Relaxed structures: PtMn

Biaxial strain was applied to PtMn in the (110) plane. Positive strain is tensile. The atoms and the rest of the lattice relaxed, so that the only stress is the imposed one.

PtMn (P4/mmm), spin-polarized, not the ground state, relaxed in optB88-vdW (VASP):
{"group": "P4/mmm", "cell": {"a": 2.932, "c": 3.499}, "sites": [["Mn", "1a", 0, 0, 0], ["Pt", "1d", 0.5, 0.5, 0.5]]}

PtMn (P4/mmm), -1% biaxial strain in the (110) plane, spin-polarized, not the ground state, relaxed in PBEsol (GPAW):
{"group": "Cmmm", "cell": {"a": 4.011, "b": 4.096, "c": 3.486}, "sites": [["Mn", "2a", 0, 0, 0], ["Pt", "2c", 0, 0.5, 0.5]]}

PtMn (P4/mmm), -1% biaxial strain in the (110) plane, spin-polarized, not the ground state, relaxed in optB88-vdW (VASP):
{"group": "Cmmm", "cell": {"a": 4.105, "b": 4.189, "c": 3.464}, "sites": [["Mn", "2a", 0, 0, 0], ["Pt", "2c", 0, 0.5, 0.5]]}

PtMn (P4/mmm), -0.5% biaxial strain in the (110) plane, spin-polarized, not the ground state, relaxed in PBEsol (GPAW):
{"group": "Cmmm", "cell": {"a": 4.031, "b": 4.074, "c": 3.503}, "sites": [["Mn", "2a", 0, 0, 0], ["Pt", "2c", 0, 0.5, 0.5]]}

PtMn (P4/mmm), -0.5% biaxial strain in the (110) plane, spin-polarized, not the ground state, relaxed in optB88-vdW (VASP):
{"group": "Cmmm", "cell": {"a": 4.125, "b": 4.168, "c": 3.482}, "sites": [["Mn", "2a", 0, 0, 0], ["Pt", "2c", 0, 0.5, 0.5]]}

PtMn (P4/mmm), +0.5% biaxial strain in the (110) plane, spin-polarized, not the ground state, relaxed in PBEsol (GPAW):
{"group": "Cmmm", "cell": {"a": 4.03, "b": 4.072, "c": 3.538}, "sites": [["Mn", "2a", 0, 0, 0], ["Pt", "2c", 0, 0.5, 0.5]]}

PtMn (P4/mmm), +0.5% biaxial strain in the (110) plane, spin-polarized, not the ground state, relaxed in optB88-vdW (VASP):
{"group": "Cmmm", "cell": {"a": 4.123, "b": 4.167, "c": 3.517}, "sites": [["Mn", "2a", 0, 0, 0], ["Pt", "2c", 0, 0.5, 0.5]]}

PtMn (P4/mmm), +1% biaxial strain in the (110) plane, spin-polarized, not the ground state, relaxed in PBEsol (GPAW):
{"group": "Cmmm", "cell": {"a": 4.007, "b": 4.092, "c": 3.556}, "sites": [["Mn", "2a", 0, 0, 0], ["Pt", "2c", 0, 0.5, 0.5]]}

PtMn (P4/mmm), +1% biaxial strain in the (110) plane, spin-polarized, not the ground state, relaxed in optB88-vdW (VASP):
{"group": "Cmmm", "cell": {"a": 4.101, "b": 4.187, "c": 3.534}, "sites": [["Mn", "2a", 0, 0, 0], ["Pt", "2c", 0, 0.5, 0.5]]}

PtMn (P4/mmm), +1% biaxial strain in the (110) plane, other dimensions held, spin-polarized, not the ground state, relaxed in PBEsol (GPAW):
{"group": "Cmmm", "cell": {"a": 4.052, "b": 4.092, "c": 3.556}, "sites": [["Mn", "2a", 0, 0, 0], ["Pt", "2c", 0, 0.5, 0.5]]}

PtMn (P4/mmm), +1% biaxial strain in the (110) plane, other dimensions held, spin-polarized, not the ground state, relaxed in optB88-vdW (VASP):
{"group": "Cmmm", "cell": {"a": 4.146, "b": 4.187, "c": 3.534}, "sites": [["Mn", "2a", 0, 0, 0], ["Pt", "2c", 0, 0.5, 0.5]]}
